Relaxed structures: Nb6CrGa2

In Nb6CrGa2, one Ga atom in 6 was replaced by Ge or Cd. All runs used one cell of 27 atoms, in which the atoms and the lattice relaxed.

Nb6CrGa2 (P31m), relaxed in r2SCAN:
{"group": "P31m", "cell": {"a": 7.26, "c": 3.316}, "sites": [["Cr", "1a", 0, 0, 0.0006], ["Ga", "2b", "1/3", "2/3", 0.4999], ["Nb", "3c", 0, 0.2579, 0.5], ["Nb", "3c", 0, 0.587, 0.9999]]}

Nb6CrGa2 (P31m), relaxed in PBEsol:
{"group": "P31m", "cell": {"a": 7.203, "c": 3.29}, "sites": [["Cr", "1a", 0, 0, 0.9997], ["Ga", "2b", "1/3", "2/3", 0.5001], ["Nb", "3c", 0, 0.4127, 0], ["Nb", "3c", 0, 0.7417, 0.5]]}

Nb6CrGa2 (P31m), relaxed in HSE06:
{"group": "P31m", "cell": {"a": 7.266, "c": 3.282}, "sites": [["Cr", "1a", 0, 0, 0.0007], ["Ga", "2b", "1/3", "2/3", 0.4999], ["Nb", "3c", 0, 0.257, 0.4999], ["Nb", "3c", 0, 0.5888, 0]]}

Ge substituting for Ga in Nb6CrGa2 (P31m), 1 in 6, relaxed in r2SCAN:
{"group": "R3", "cell": {"a": 12.558, "c": 9.973}, "sites": [["Cr", "9b", 0.0004, 0.3335, 0], ["Ga", "3a", 0, 0, 0.1619], ["Ga", "3a", 0, 0, 0.838], ["Ga", "9b", 0.0002, 0.6677, 0.5], ["Ge", "3a", 0, 0, 0.5001], ["Nb", "9b", 0.0567, 0.8639, 0.6673], ["Nb", "9b", 0.0569, 0.8643, 0.3327], ["Nb", "9b", 0.059, 0.8611, 0], ["Nb", "9b", 0.1717, 0.4189, 0.5003], ["Nb", "9b", 0.1718, 0.4197, 0.1668], ["Nb", "9b", 0.172, 0.4191, 0.8328]]}

Ge substituting for Ga in Nb6CrGa2 (P31m), 1 in 6, relaxed in PBEsol:
{"group": "R3", "cell": {"a": 12.462, "c": 9.888}, "sites": [["Cr", "9b", 0.0003, 0.3334, 0.9999], ["Ga", "3a", 0, 0, 0.1621], ["Ga", "3a", 0, 0, 0.8378], ["Ga", "9b", 0.0002, 0.6676, 0.5], ["Ge", "3a", 0, 0, 0.5001], ["Nb", "9b", 0.057, 0.864, 0.6672], ["Nb", "9b", 0.0572, 0.8643, 0.3328], ["Nb", "9b", 0.0592, 0.8613, 0.0001], ["Nb", "9b", 0.172, 0.4191, 0.5003], ["Nb", "9b", 0.172, 0.4198, 0.1668], ["Nb", "9b", 0.1723, 0.4192, 0.8328]]}

Ge substituting for Ga in Nb6CrGa2 (P31m), 1 in 6, relaxed in HSE06:
{"group": "R3", "cell": {"a": 12.555, "c": 9.883}, "sites": [["Cr", "9b", 0.0008, 0.3339, 0.6668], ["Ga", "3a", 0, 0, 0.5056], ["Ga", "3a", 0, 0, 0.8274], ["Ga", "9b", 0.0002, 0.668, 0.1666], ["Ge", "3a", 0, 0, 0.1668], ["Nb", "9b", 0.0572, 0.8648, 0.3342], ["Nb", "9b", 0.0573, 0.8653, 0.9991], ["Nb", "9b", 0.0603, 0.8614, 0.6666], ["Nb", "9b", 0.171, 0.4185, 0.1673], ["Nb", "9b", 0.1713, 0.4188, 0.4992], ["Nb", "9b", 0.1715, 0.4199, 0.8336]]}

Cd substituting for Ga in Nb6CrGa2 (P31m), 1 in 6, relaxed in r2SCAN:
{"group": "R3", "cell": {"a": 12.702, "c": 9.875}, "sites": [["Cd", "3a", 0, 0, 0.5], ["Cr", "9b", 0.0025, 0.3339, 0.6667], ["Ga", "3a", 0, 0, 0.1755], ["Ga", "3a", 0, 0, 0.8242], ["Ga", "9b", 0.0001, 0.6656, 0.5], ["Nb", "9b", 0.0566, 0.8654, 0.0003], ["Nb", "9b", 0.0645, 0.8579, 0.6682], ["Nb", "9b", 0.0653, 0.8584, 0.3314], ["Nb", "9b", 0.169, 0.4148, 0.1654], ["Nb", "9b", 0.1727, 0.4204, 0.8364], ["Nb", "9b", 0.1728, 0.4212, 0.4983]]}

Cd substituting for Ga in Nb6CrGa2 (P31m), 1 in 6, relaxed in PBEsol:
{"group": "R3", "cell": {"a": 12.592, "c": 9.802}, "sites": [["Cd", "3a", 0, 0, 0.5], ["Cr", "9b", 0.0021, 0.334, 0.6668], ["Ga", "3a", 0, 0, 0.1751], ["Ga", "3a", 0, 0, 0.8246], ["Ga", "9b", 0.0002, 0.6657, 0.5], ["Nb", "9b", 0.0568, 0.865, 0.0003], ["Nb", "9b", 0.0642, 0.8581, 0.6681], ["Nb", "9b", 0.0648, 0.8583, 0.3315], ["Nb", "9b", 0.1696, 0.4151, 0.1655], ["Nb", "9b", 0.1729, 0.4212, 0.4985], ["Nb", "9b", 0.1729, 0.4205, 0.8361]]}

Cd substituting for Ga in Nb6CrGa2 (P31m), 1 in 6, relaxed in HSE06:
{"group": "R3", "cell": {"a": 12.838, "c": 9.617}, "sites": [["Cd", "3a", 0, 0, 0.1695], ["Cr", "9b", 0.0063, 0.3346, 0.3325], ["Ga", "3a", 0, 0, 0.485], ["Ga", "3a", 0, 0, 0.8478], ["Ga", "9b", 0.0034, 0.669, 0.5003], ["Nb", "9b", 0.0584, 0.8708, 0.6676], ["Nb", "9b", 0.0716, 0.8608, 0.0007], ["Nb", "9b", 0.0719, 0.8588, 0.3321], ["Nb", "9b", 0.167, 0.4141, 0.8317], ["Nb", "9b", 0.1721, 0.4209, 0.5055], ["Nb", "9b", 0.1725, 0.4221, 0.1621]]}
